Relaxed structures: YRu3B2

In YRu3B2, one Y atom in 6 was replaced by Ti or Hf. All runs used one cell of 36 atoms, in which the atoms and the lattice relaxed.

Ti substituting for Y in YRu3B2 (P6/mmm), 1 in 6, relaxed in PBEsol (VASP):
36
Lattice="5.4356 0.0234 5.9562 -2.6976 4.7191 5.9562 -2.7404 -4.7465 5.9584" pbc="T T T"
Y 0.026 0.043 2.891
Ru -1.376 -2.384 4.476
Ru 2.761 0.033 4.474
Ru -1.351 2.407 4.474
B 0.043 -3.096 5.943
B -2.701 -1.512 5.943
B 2.709 -1.539 5.946
Y -0.002 -0.005 5.922
B -2.686 1.576 5.946
Ru -1.397 -2.421 7.397
Ru 1.381 -2.363 7.443
Ru -2.735 0.014 7.443
Ru 2.756 0.026 7.43
Ru -1.354 2.399 7.43
Ru 1.368 2.368 7.467
B 0.02 -3.116 8.932
B -2.707 -1.542 8.932
B 2.704 -1.527 8.939
Y -0.066 -0.115 8.925
B -2.673 1.577 8.939
B 2.786 1.617 8.912
B 0.009 3.221 8.912
Ru -1.379 -2.39 10.416
Ru 2.714 0.041 10.395
Ru -1.32 2.37 10.395
Ru 1.372 2.374 10.376
Ru 1.402 -2.408 10.466
Ru -2.785 0.009 10.466
B -0.013 -3.114 11.916
B -2.689 -1.569 11.916
Y -0.011 -0.022 11.934
Ti 2.409 4.17 11.913
Ru 1.4 -2.386 13.36
Ru -2.764 0.018 13.36
Ru 1.375 2.38 13.427
Y 0.008 0.012 14.971

Hf substituting for Y in YRu3B2 (P6/mmm), 1 in 6, relaxed in PBEsol (VASP):
36
Lattice="5.4331 0.0051 5.9897 -2.7121 4.7075 5.9897 -2.7209 -4.7126 5.9897" pbc="T T T"
Y -0.008 0.008 3.016
Ru -1.385 -2.378 4.495
Ru 2.777 -0.009 4.527
Ru -1.415 2.411 4.527
Hf -2.605 -4.499 5.998
B -0.018 -3.151 6
B 2.662 -1.603 6
Y -0.007 0.009 6.001
B 2.677 1.568 5.996
B 0 3.113 5.996
Ru -1.387 -2.381 7.512
Ru 1.334 -2.359 7.503
Ru -2.727 -0.014 7.503
Ru 2.783 -0.005 7.474
Ru -1.413 2.417 7.474
Ru 1.355 2.368 7.497
B -0.02 -3.169 9
B -2.753 -1.591 8.999
B 2.686 -1.58 8.985
Y 0.018 0.049 8.993
B -2.73 1.547 8.985
B 2.69 1.547 8.995
B -0.024 3.113 8.996
Ru -1.371 -2.353 10.48
Ru 1.363 -2.398 10.493
Ru -2.776 -0.008 10.492
Ru 2.714 -0.008 10.489
Ru -1.382 2.356 10.489
Ru 1.393 2.433 10.514
B 2.694 -1.575 11.989
Y -0.005 0.011 11.986
B 2.695 1.52 11.99
Ru 1.358 -2.397 13.474
Ru -2.772 -0.012 13.475
Ru 1.389 2.428 13.46
Y -0.011 0.002 14.97
